Relaxed structures from a DFT study of Pt on Ge's site in GeSi (F-43m)

They can include metastable forms and reference structures, such as a clean host or a free molecule. Learned potentials proposed many of the starting structures, and made any amorphous part.

A periodic cell (Ge26PtSi27, charge +1, net moment 1 μB), relaxed in DD-RSH-CAM:
54
Lattice="-8.3202 0 8.3202 0 8.3202 8.3202 -8.3202 8.3202 0" pbc="T T T"
Ge -2.776 0.059 2.778
Ge -5.552 2.789 2.766
Ge -2.768 5.525 2.769
Ge -8.307 5.57 2.776
Ge -5.508 8.299 2.817
Ge -8.327 11.066 2.763
Si -4.159 4.159 4.16
Si -6.925 6.935 4.182
Si -9.695 9.716 4.19
Ge -5.545 0.059 5.542
Ge -2.808 8.306 5.507
Ge -2.766 2.791 5.556
Ge -11.087 5.545 5.557
Ge -5.548 5.525 5.554
Ge -8.314 8.313 5.563
Ge -5.552 11.091 5.555
Si -6.942 4.14 6.937
Si -9.7 6.931 6.945
Si -4.173 6.94 6.923
Si -12.456 9.716 6.945
Si -6.938 9.715 6.943
Si -9.7 12.498 6.941
Pt -8.327 0.059 8.316
Ge -8.319 5.526 8.32
Ge -13.874 5.577 8.333
Ge -2.758 5.585 8.306
Ge -11.084 8.312 8.327
Ge -5.553 8.313 8.316
Ge -13.887 11.059 8.315
Ge -8.318 11.105 8.323
Ge -2.76 11.066 8.316
Si -9.703 4.14 9.698
Si -12.465 6.936 9.717
Si -6.94 6.931 9.696
Si -15.235 9.588 9.742
Si -9.701 9.715 9.699
Si -4.18 9.719 9.693
Si -12.48 12.475 9.716
Si -6.937 12.5 9.703
Si -9.661 15.312 9.695
Ge -5.553 5.544 11.085
Ge -8.323 8.313 11.079
Ge -11.084 11.091 11.088
Si -9.715 6.94 12.46
Si -12.479 9.73 12.48
Si -6.946 9.719 12.454
Si -15.243 12.477 12.481
Si -9.715 12.481 12.481
Si -12.48 15.23 12.481
Ge -8.336 5.58 13.873
Ge -8.322 11.073 13.871
Si -9.73 9.618 15.212
Si -12.48 12.479 15.247
Si -15.28 15.313 15.286

A periodic cell (Ge26PtSi27), relaxed in DD-RSH-CAM:
54
Lattice="-8.3202 0 8.3202 0 8.3202 8.3202 -8.3202 8.3202 0" pbc="T T T"
Ge -2.756 0.061 2.756
Ge -2.748 5.485 2.754
Ge -8.324 5.607 2.752
Ge -8.273 11.031 2.761
Ge -5.444 8.273 2.879
Si -4.16 4.145 4.159
Si -6.913 6.916 4.193
Si -9.689 9.72 4.185
Ge -11.096 5.55 5.548
Ge -2.865 8.278 5.455
Ge -5.567 0.061 5.562
Ge -5.564 5.484 5.574
Ge -8.31 8.307 5.561
Ge -11.079 11.109 5.564
Ge -5.554 11.108 5.559
Si -6.956 4.08 6.946
Si -9.694 6.921 6.945
Si -4.186 6.921 6.92
Si -6.939 9.721 6.943
Si -9.7 12.52 6.938
Si -12.46 9.717 6.953
Pt -8.331 0.217 8.313
Ge -8.321 5.496 8.32
Ge -13.896 5.614 8.316
Ge -2.736 5.616 8.325
Ge -11.08 8.306 8.329
Ge -5.558 8.307 8.316
Ge -8.317 11.119 8.324
Ge -13.892 11.025 8.364
Si -9.594 15.388 9.631
Si -9.691 4.079 9.688
Si -12.45 6.917 9.726
Si -6.946 6.918 9.694
Si -9.699 9.72 9.7
Si -4.174 9.725 9.68
Si -12.475 12.491 9.702
Si -6.934 12.524 9.706
Si -15.175 9.481 9.806
Ge -5.545 5.549 11.094
Ge -8.324 8.308 11.081
Ge -11.082 11.109 11.085
Ge -5.56 11.105 11.077
Si -9.721 6.921 12.452
Si -6.958 9.727 12.461
Si -12.475 9.754 12.485
Si -15.256 12.495 12.49
Si -9.704 12.508 12.464
Si -12.48 15.26 12.481
Ge -8.314 5.613 13.897
Ge -8.384 11.052 13.864
Si -9.793 9.539 15.145
Si -12.493 12.503 15.26
Si -15.343 15.39 15.355
Ge -11.083 11.044 16.579

A periodic cell (Ge26PtSi27, charge -1, net moment 1 μB), relaxed in DD-RSH-CAM:
54
Lattice="-8.3202 0 8.3202 0 8.3202 8.3202 -8.3202 8.3202 0" pbc="T T T"
Ge -2.705 0.02 2.712
Ge -5.496 8.316 2.819
Si -4.155 4.15 4.157
Si -6.912 6.919 4.158
Si -9.679 9.716 4.156
Ge -8.306 8.303 5.544
Ge -11.088 11.077 5.548
Ge -5.603 0.018 5.601
Ge -5.554 5.511 5.563
Si -6.939 4.099 6.937
Si -9.695 6.924 6.939
Si -4.148 6.923 6.917
Si -6.927 9.71 6.932
Si -9.707 12.487 6.924
Si -12.482 9.712 6.954
Pt -8.325 0.179 8.308
Ge -8.313 5.508 8.317
Ge -11.091 8.303 8.326
Ge -5.537 8.303 8.31
Ge -8.313 11.099 8.319
Ge -11.044 13.903 8.328
Ge -13.874 11.06 8.374
Si -9.538 15.321 9.576
Si -9.693 4.1 9.692
Si -12.48 6.92 9.718
Si -6.934 6.925 9.697
Si -9.701 9.709 9.704
Si -4.145 9.716 9.679
Si -12.464 12.499 9.701
Si -6.92 12.492 9.711
Si -15.22 9.574 9.755
Ge -11.073 5.51 11.074
Ge -8.321 8.304 11.092
Ge -16.58 11.068 11.089
Ge -11.088 11.1 11.092
Ge -5.542 11.077 11.086
Ge -13.853 13.872 11.098
Ge -8.324 13.892 11.065
Si -9.716 6.922 12.477
Si -12.473 9.717 12.478
Si -6.951 9.719 12.481
Si -15.249 12.499 12.49
Si -9.7 12.504 12.464
Si -12.473 15.282 12.477
Ge -11.13 8.32 13.818
Ge -13.857 11.099 13.865
Ge -8.377 11.076 13.857
Ge -16.627 13.897 13.896
Ge -11.096 13.871 13.858
Si -9.74 9.609 15.191
Si -12.487 12.503 15.256
Si -15.395 15.321 15.395
Ge -11.084 11.069 16.573
Ge -13.899 13.9 16.625

A periodic cell (Ge26PtSi27, charge -2), relaxed in DD-RSH-CAM:
54
Lattice="-8.3202 0 8.3202 0 8.3202 8.3202 -8.3202 8.3202 0" pbc="T T T"
Si -6.922 6.937 4.129
Si -9.683 9.717 4.133
Si -4.161 4.163 4.158
Ge -8.313 8.309 5.534
Ge -11.114 11.052 5.532
Ge -5.549 5.551 5.552
Ge -8.321 13.855 5.569
Si -6.931 4.144 6.934
Si -9.707 6.938 6.935
Si -4.123 6.938 6.921
Si -6.923 9.704 6.926
Si -9.727 12.449 6.914
Si -12.516 9.713 6.959
Pt -8.315 0.111 8.324
Ge -8.319 5.536 8.322
Ge -11.111 8.309 8.328
Ge -5.528 8.309 8.314
Ge -8.32 11.079 8.319
Ge -11.054 13.865 8.327
Ge -5.588 13.866 8.307
Ge -13.87 11.107 8.382
Si -9.502 15.232 9.525
Si -9.709 4.144 9.707
Si -12.523 6.939 9.714
Si -6.931 6.939 9.708
Si -15.289 9.68 9.697
Si -9.716 9.705 9.715
Si -4.124 9.713 9.684
Si -12.466 12.506 9.71
Si -6.918 12.455 9.723
Ge -10.986 16.622 10.995
Ge -11.096 5.552 11.083
Ge -8.326 8.309 11.108
Ge -13.886 8.376 11.081
Ge -16.585 11.117 11.101
Ge -11.105 11.091 11.111
Ge -5.531 11.054 11.104
Ge -13.85 13.88 11.107
Ge -8.326 13.858 11.069
Si -9.721 6.935 12.506
Si -12.479 9.678 12.482
Si -6.955 9.716 12.508
Si -15.246 12.506 12.493
Si -9.706 12.5 12.474
Si -12.476 15.306 12.484
Ge -11.075 8.374 13.879
Ge -13.849 11.093 13.856
Ge -8.373 11.107 13.868
Ge -11.104 13.874 13.858
Ge -13.972 16.622 13.968
Si -9.667 9.67 15.271
Si -12.487 12.502 15.258
Si -15.461 15.23 15.432
Ge -11.083 11.099 16.581
